Relaxed structures: Sr3GeN3

In Sr3GeN3, one Ge atom in 6 was replaced by P or Sn. All runs used one cell of 42 atoms, in which the atoms and the lattice relaxed.

Sr3GeN3 (R-3), relaxed in r2SCAN+D3(BJ):
{"group": "R-3", "cell": {"a": 9.634, "c": 9.739}, "sites": [["Ge", "6c", 0, 0, 0.3698], ["N", "18f", 0.0411, 0.8355, 0.6929], ["Sr", "18f", 0.051, 0.7707, 0.1709]]}

P substituting for Ge in Sr3GeN3 (R-3), 1 in 6, spin-polarized, relaxed in r2SCAN:
{"group": "P3", "cell": {"a": 9.624, "c": 9.794}, "sites": [["Ge", "1a", 0, 0, 0.6196], ["Ge", "1b", "1/3", "2/3", 0.7078], ["Ge", "1b", "1/3", "2/3", 0.9634], ["Ge", "1c", "2/3", "1/3", 0.0382], ["Ge", "1c", "2/3", "1/3", 0.2979], ["N", "3d", 0.0357, 0.1818, 0.3129], ["N", "3d", 0.1259, 0.5001, 0.6467], ["N", "3d", 0.166, 0.7063, 0.026], ["N", "3d", 0.2062, 0.1645, 0.6837], ["N", "3d", 0.4594, 0.1677, 0.9765], ["N", "3d", 0.5038, 0.3767, 0.3599], ["P", "1a", 0, 0, 0.3607], ["Sr", "3d", 0.0507, 0.2762, 0.8268], ["Sr", "3d", 0.0632, 0.4414, 0.1654], ["Sr", "3d", 0.1106, 0.7109, 0.5014], ["Sr", "3d", 0.2871, 0.2318, 0.1702], ["Sr", "3d", 0.3825, 0.1055, 0.4971], ["Sr", "3d", 0.439, 0.3859, 0.8376]]}

P substituting for Ge in Sr3GeN3 (R-3), 1 in 6, spin-polarized, relaxed in r2SCAN+D3(BJ):
{"group": "P3", "cell": {"a": 9.579, "c": 9.735}, "sites": [["Ge", "1a", 0, 0, 0.6199], ["Ge", "1b", "1/3", "2/3", 0.7075], ["Ge", "1b", "1/3", "2/3", 0.9636], ["Ge", "1c", "2/3", "1/3", 0.0379], ["Ge", "1c", "2/3", "1/3", 0.2975], ["N", "3d", 0.0361, 0.1824, 0.313], ["N", "3d", 0.1254, 0.4998, 0.6462], ["N", "3d", 0.1658, 0.7067, 0.0263], ["N", "3d", 0.2066, 0.1648, 0.6841], ["N", "3d", 0.459, 0.1673, 0.9761], ["N", "3d", 0.5035, 0.3769, 0.3598], ["P", "1a", 0, 0, 0.3612], ["Sr", "3d", 0.0513, 0.2766, 0.828], ["Sr", "3d", 0.0629, 0.4416, 0.1667], ["Sr", "3d", 0.1111, 0.7119, 0.5001], ["Sr", "3d", 0.287, 0.2311, 0.1691], ["Sr", "3d", 0.3829, 0.1059, 0.4982], ["Sr", "3d", 0.4392, 0.3862, 0.8365]]}

Sn substituting for Ge in Sr3GeN3 (R-3), 1 in 6, relaxed in r2SCAN:
{"group": "P3", "cell": {"a": 9.719, "c": 9.885}, "sites": [["Ge", "1a", 0, 0, 0.6465], ["Ge", "1b", "1/3", "2/3", 0.7018], ["Ge", "1b", "1/3", "2/3", 0.9597], ["Ge", "1c", "2/3", "1/3", 0.0366], ["Ge", "1c", "2/3", "1/3", 0.2965], ["N", "3d", 0.0469, 0.2224, 0.3017], ["N", "3d", 0.1286, 0.5033, 0.6394], ["N", "3d", 0.1698, 0.7082, 0.0213], ["N", "3d", 0.2044, 0.1647, 0.7003], ["N", "3d", 0.4628, 0.1694, 0.9749], ["N", "3d", 0.5005, 0.3707, 0.3594], ["Sn", "1a", 0, 0, 0.3779], ["Sr", "3d", 0.0514, 0.2856, 0.829], ["Sr", "3d", 0.056, 0.4413, 0.158], ["Sr", "3d", 0.1032, 0.7171, 0.5079], ["Sr", "3d", 0.2829, 0.2312, 0.1709], ["Sr", "3d", 0.3904, 0.1018, 0.4915], ["Sr", "3d", 0.4363, 0.3811, 0.8394]]}

Sn substituting for Ge in Sr3GeN3 (R-3), 1 in 6, relaxed in PBEsol:
{"group": "P3", "cell": {"a": 9.652, "c": 9.815}, "sites": [["Ge", "1a", 0, 0, 0.6467], ["Ge", "1b", "1/3", "2/3", 0.7017], ["Ge", "1b", "1/3", "2/3", 0.9596], ["Ge", "1c", "2/3", "1/3", 0.0367], ["Ge", "1c", "2/3", "1/3", 0.2963], ["N", "3d", 0.0468, 0.2236, 0.3014], ["N", "3d", 0.127, 0.5019, 0.6391], ["N", "3d", 0.1684, 0.7085, 0.0215], ["N", "3d", 0.206, 0.1662, 0.7006], ["N", "3d", 0.4612, 0.1679, 0.9747], ["N", "3d", 0.499, 0.3708, 0.3595], ["Sn", "1a", 0, 0, 0.3783], ["Sr", "3d", 0.0513, 0.285, 0.8292], ["Sr", "3d", 0.0568, 0.4421, 0.1583], ["Sr", "3d", 0.1037, 0.7171, 0.5076], ["Sr", "3d", 0.2817, 0.2302, 0.1707], ["Sr", "3d", 0.3911, 0.1025, 0.4917], ["Sr", "3d", 0.4371, 0.3809, 0.8392]]}

Sn substituting for Ge in Sr3GeN3 (R-3), 1 in 6, relaxed in r2SCAN+D3(BJ):
{"group": "P3", "cell": {"a": 9.675, "c": 9.821}, "sites": [["Ge", "1a", 0, 0, 0.6464], ["Ge", "1b", "1/3", "2/3", 0.7018], ["Ge", "1b", "1/3", "2/3", 0.9598], ["Ge", "1c", "2/3", "1/3", 0.0366], ["Ge", "1c", "2/3", "1/3", 0.2966], ["N", "3d", 0.0473, 0.2229, 0.3016], ["N", "3d", 0.128, 0.503, 0.6393], ["N", "3d", 0.1696, 0.7086, 0.0216], ["N", "3d", 0.2051, 0.1649, 0.7003], ["N", "3d", 0.4623, 0.1692, 0.9746], ["N", "3d", 0.5003, 0.3712, 0.3596], ["Sn", "1a", 0, 0, 0.3778], ["Sr", "3d", 0.0519, 0.2856, 0.8302], ["Sr", "3d", 0.0556, 0.4419, 0.1593], ["Sr", "3d", 0.1037, 0.7176, 0.5066], ["Sr", "3d", 0.2829, 0.2307, 0.1696], ["Sr", "3d", 0.39, 0.1023, 0.493], ["Sr", "3d", 0.4369, 0.3819, 0.8381]]}

Sn substituting for Ge in Sr3GeN3 (R-3), 1 in 6, relaxed in HSE06:
{"group": "P3", "cell": {"a": 9.706, "c": 9.872}, "sites": [["Ge", "1a", 0, 0, 0.6463], ["Ge", "1b", "1/3", "2/3", 0.7017], ["Ge", "1b", "1/3", "2/3", 0.9596], ["Ge", "1c", "2/3", "1/3", 0.0367], ["Ge", "1c", "2/3", "1/3", 0.2964], ["N", "3d", 0.0468, 0.2217, 0.3018], ["N", "3d", 0.1289, 0.5036, 0.6393], ["N", "3d", 0.17, 0.708, 0.0213], ["N", "3d", 0.2039, 0.1644, 0.7005], ["N", "3d", 0.4632, 0.1696, 0.9749], ["N", "3d", 0.5007, 0.3704, 0.3595], ["Sn", "1a", 0, 0, 0.3776], ["Sr", "3d", 0.0506, 0.2854, 0.8276], ["Sr", "3d", 0.0564, 0.4403, 0.1565], ["Sr", "3d", 0.1026, 0.7166, 0.5094], ["Sr", "3d", 0.283, 0.2319, 0.1723], ["Sr", "3d", 0.3907, 0.1011, 0.4898], ["Sr", "3d", 0.4356, 0.3802, 0.841]]}
